Relaxed structures: GaN

In strained GaN, one Ga atom in 16 was replaced by Mg or Al. All runs used one cell of 32 atoms, in which the atoms and the lattice normal to the strained plane relaxed.

Mg substituting for Ga in GaN (Cmc21), under +1.2% of biaxial strain in the (11-20) plane, 1 in 16, relaxed in LDA (VASP):
32
Lattice="-5.206 5.5313 0 -5.206 -5.5313 0 5.206 0 6.2719" pbc="T T T"
Ga -5.221 -1.844 0.009
N -4.547 1.845 0.003
Ga -2.597 1.856 0.01
Ga -7.814 -0.908 1.568
N -4.638 -0.916 1.568
Mg -2.596 -0.91 1.568
N -7.174 0.922 1.568
Ga -5.215 0.902 1.568
Ga -0.004 0.935 1.568
N -1.913 1.005 1.568
N -4.561 4.62 1.568
Ga -0.004 -1.859 3.147
Ga -5.221 -1.844 3.126
N -4.547 1.845 3.133
Ga -2.597 1.856 3.126
N 0.658 1.857 3.147
N -1.969 3.691 3.14
Ga -2.599 -3.679 3.15
N -1.913 -1.905 3.208
N -1.948 -4.632 4.715
N -4.55 -0.912 4.698
Ga -2.603 -0.924 4.688
N 0.656 -0.912 4.71
Ga 2.603 -0.924 4.719
Ga -5.206 0.915 4.702
N -1.948 0.9 4.692
Ga 0 0.915 4.705
N 3.293 -1.905 6.2
N 0.658 -3.675 6.261
N -1.969 -1.84 6.268
Ga -2.599 1.853 6.258
Ga -0.004 3.672 6.261

Al substituting for Ga in GaN (Cmc21), under +1.2% of biaxial strain in the (11-20) plane, 1 in 16, relaxed in LDA (VASP):
32
Lattice="-5.206 5.5313 0 -5.206 -5.5313 0 5.206 0 6.2477" pbc="T T T"
N -4.557 -3.678 0.003
N -7.153 -1.858 0
Ga -5.199 -1.845 0.006
N -1.968 -1.835 0.032
Ga -2.603 1.843 0.004
Ga -7.809 1.853 0.005
N -4.557 1.858 0
Ga -5.216 3.685 0.002
Ga -7.81 -0.919 1.562
N -4.508 -0.911 1.562
Al -2.599 -0.919 1.562
N -7.151 0.908 1.562
Ga -5.198 0.911 1.562
N -1.968 0.872 1.562
Ga -0.01 0.914 1.562
N -4.553 4.62 1.562
Ga -2.603 -3.678 3.119
Ga -5.198 -1.845 3.118
N -1.968 -1.835 3.092
Ga -0.01 -1.846 3.122
Ga -2.603 1.843 3.12
N -4.557 1.858 3.124
N 0.649 1.854 3.121
N -1.947 3.674 3.124
N -1.953 -4.617 4.682
N -4.558 -0.911 4.688
Ga -2.603 -0.919 4.683
N 0.648 -0.911 4.683
Ga 2.603 -0.919 4.689
Ga -5.207 0.92 4.686
N -1.953 0.914 4.689
Ga -0.001 0.92 4.685
